Relaxed structures: BaMg6Ga4

One point defect at a time was put into BaMg6Ga4: Mg vacancy (12-fold site); Ga vacancy (9-fold site). The perfect cell has 33 atoms. Its lattice was held, and the atoms relaxed.

BaMg6Ga4 (P-6m2), relaxed in r2SCAN+SOC:
{"group": "P-6m2", "cell": {"a": 7.935, "c": 4.477}, "sites": [["Ba", "1a", 0, 0, 0], ["Ga", "1c", "1/3", "2/3", 0], ["Ga", "3k", 0.4191, 0.2096, 0.5], ["Mg", "3j", 0.5328, 0.0655, 0], ["Mg", "3k", 0.2069, 0.4137, 0.5]]}

A neutral Mg vacancy (12-fold site) in BaMg6Ga4 (P-6m2), 33-atom cell, relaxed in r2SCAN:
32
Lattice="7.9342 0 4.4794 -3.9671 6.8712 4.4794 -3.9671 -6.8712 4.4794" pbc="T T T"
Mg 3.983 0.446 4.441
Mg 1.605 -3.672 4.518
Mg -1.617 -3.611 4.503
Ba -0.028 0.016 4.479
Mg -2.365 3.226 4.492
Mg 2.319 3.206 4.456
Ga -0.018 4.588 4.52
Ga 1.569 -5.487 6.719
Ga -1.498 -5.391 6.715
Mg 4.017 -4.032 6.717
Mg -4.147 -3.869 6.704
Ga -0.047 -2.879 6.723
Mg 2.477 -1.431 6.704
Mg 5.491 -1.427 6.7
Mg -2.69 -1.346 6.734
Ga 2.497 1.413 6.706
Ga 5.407 1.44 6.709
Ga -5.282 1.537 6.741
Ga -2.511 1.469 6.729
Mg 0.014 2.829 6.738
Ga 3.962 3.806 6.698
Ga -3.943 4.002 6.732
Mg -1.489 5.442 6.734
Mg 1.533 5.408 6.721
Mg 1.598 -3.664 8.905
Ga 3.952 -2.278 8.919
Ba -7.82 -0.023 8.906
Mg 3.958 0.435 8.947
Ba 0.077 -0.088 9.012
Mg -3.962 0.448 9.013
Mg 2.391 3.2 8.959
Ga 0.024 4.567 8.959

A neutral Mg vacancy (12-fold site) in BaMg6Ga4 (P-6m2), 33-atom cell, relaxed in PBEsol:
32
Lattice="7.8967 0 4.4585 -3.9484 6.8388 4.4585 -3.9484 -6.8388 4.4585" pbc="T T T"
Mg 3.957 0.444 4.423
Mg 2.313 3.196 4.444
Mg -1.611 -3.601 4.472
Mg 1.594 -3.65 4.494
Ba -0.029 0.017 4.458
Mg -2.351 3.211 4.467
Ga -0.023 4.571 4.494
Ga -1.505 -5.367 6.685
Ga 1.54 -5.448 6.688
Mg 3.997 -4.037 6.686
Mg -4.105 -3.883 6.673
Ga -0.053 -2.852 6.691
Mg 2.444 -1.415 6.668
Mg 5.482 -1.411 6.669
Mg -2.638 -1.342 6.702
Ga 2.492 1.415 6.678
Ga 5.383 1.43 6.679
Ga -5.285 1.479 6.706
Ga -2.495 1.462 6.696
Mg 0.015 2.797 6.706
Ga 3.974 3.837 6.67
Ga -3.928 3.973 6.698
Mg -1.501 5.429 6.707
Mg 1.546 5.396 6.689
Mg 1.589 -3.641 8.87
Ga 3.927 -2.266 8.881
Ba -7.792 -0.024 8.872
Mg 3.941 0.43 8.908
Mg 2.384 3.183 8.917
Ga 0.025 4.544 8.917
Ba 0.073 -0.078 8.962
Mg -3.949 0.444 8.964

A neutral Ga vacancy (9-fold site) in BaMg6Ga4 (P-6m2), 33-atom cell, relaxed in r2SCAN:
{"group": "R32", "cell": {"a": 13.742, "c": 13.438}, "sites": [["Ba", "9e", 0, 0.6672, 0.5], ["Ga", "6c", 0, 0, 0.1644], ["Ga", "9d", 0, 0.4596, 0], ["Ga", "18f", 0.0034, 0.457, 0.3319], ["Mg", "9d", 0, 0.872, 0], ["Mg", "9e", 0, 0.1826, 0.5], ["Mg", "18f", 0.0001, 0.8731, 0.3291], ["Mg", "18f", 0.0027, 0.2029, 0.1658]]}

A neutral Ga vacancy (9-fold site) in BaMg6Ga4 (P-6m2), 33-atom cell, relaxed in PBEsol:
{"group": "R32", "cell": {"a": 13.678, "c": 13.375}, "sites": [["Ba", "9e", 0, 0.667, 0.5], ["Ga", "6c", 0, 0, 0.1646], ["Ga", "9d", 0, 0.4587, 0], ["Ga", "18f", 0.0035, 0.4572, 0.3319], ["Mg", "9d", 0, 0.8705, 0], ["Mg", "9e", 0, 0.1819, 0.5], ["Mg", "18f", 0.0003, 0.872, 0.3296], ["Mg", "18f", 0.0025, 0.2026, 0.1656]]}

A neutral Ga vacancy (9-fold site) in BaMg6Ga4 (P-6m2), 33-atom cell, relaxed in r2SCAN+SOC:
{"group": "R32", "cell": {"a": 13.744, "c": 13.431}, "sites": [["Ba", "9d", 0, 0.6672, 0], ["Ga", "6c", 0, 0, 0.3356], ["Ga", "9e", 0, 0.4595, 0.5], ["Ga", "18f", 0.0034, 0.4571, 0.8319], ["Mg", "9d", 0, 0.1827, 0], ["Mg", "9e", 0, 0.872, 0.5], ["Mg", "18f", 0.0001, 0.8731, 0.829], ["Mg", "18f", 0.0027, 0.2028, 0.6658]]}
